Cubic Sr2SnBiO6 from first principles

This crystal was modelled from Ba2SnBiO6 (Fm-3m) by replacing Ba by Sr.

r2SCAN: meta-GGA DFT (VASP), gave the structure
MACE-MPA-0: machine-learned potential, relaxed for itself
TPSS: meta-GGA DFT (VASP), relaxed for itself

Computing times, on virtual CPUs of a shared Intel Xeon server
Method | k-points | One run
r2SCAN (VASP) | 6×6×6 | not given
r2SCAN (GPAW) | 6×6×6 | 95 s on 8 CPUs
OFR2 (VASP) | 6×6×6 | not given
TPSS (VASP) | 6×6×6 | not given
HSE06 (VASP) | 6×6×6 | not given
MACE-MPA-0 | n/a | under 1 s on 1 CPU
One run is the wall time to compute the 10-atom cell from scratch, at fixed geometry with those k-points, plus any analysis of its bands, orbitals and charges, which differs between methods. HSE06 (VASP) takes its exact exchange from every second k-point along each axis.

A machine-learned potential finds that this structure, once disturbed, distorts and gains at least 80 meV per atom. The density of states is a broadened average over interpolated bands, and can be 20% or more from the value at the Fermi level itself.

The crystal is cubic (Fm-3m). Its primitive cell in POSCAR format:
Sr2SnBiO6
1.0
0 4.2037 4.2037
4.2037 0 4.2037
4.2037 4.2037 0
O Sn Sr Bi
6 1 2 1
Direct
0.7427 0.2573 0.2573
0.2573 0.7427 0.7427
0.2573 0.7427 0.2573
0.7427 0.2573 0.7427
0.2573 0.2573 0.7427
0.7427 0.7427 0.2573
0.5 0.5 0.5
0.25 0.25 0.25
0.75 0.75 0.75
0 0 0

Property | r2SCAN | MACE-MPA-0 | TPSS
Formation energy (eV/atom) | −2.157 | −2.080 | −1.987
Volume per atom (Å³) | 14.86 | 15.36 | 15.17
Density of states within 0.4 eV of E_F (states/eV per atom) | 0.10 | n/a | 0.11

It has no band gap in r2SCAN, and the states at the Fermi level are mainly O p and Bi s. It has none in HSE06 either.

At 0 K, PBEsol in the program GPAW finds it unstable, with imaginary vibration at the zone centre (down to 186i cm⁻¹).